Relaxed structures: FeCo

In FeCo, every Co atom was replaced by Ru or Pt. Each began in the structure of FeCo, and the atoms and the lattice relaxed within its symmetry.

FePt (Pm-3m), held on the lattice of FeCo, spin-polarized, relaxed in PBEsol (VASP):
{"group": "Pm-3m", "cell": {"a": 2.799}, "sites": [["Fe", "1a", 0, 0, 0], ["Pt", "1b", 0.5, 0.5, 0.5]]}
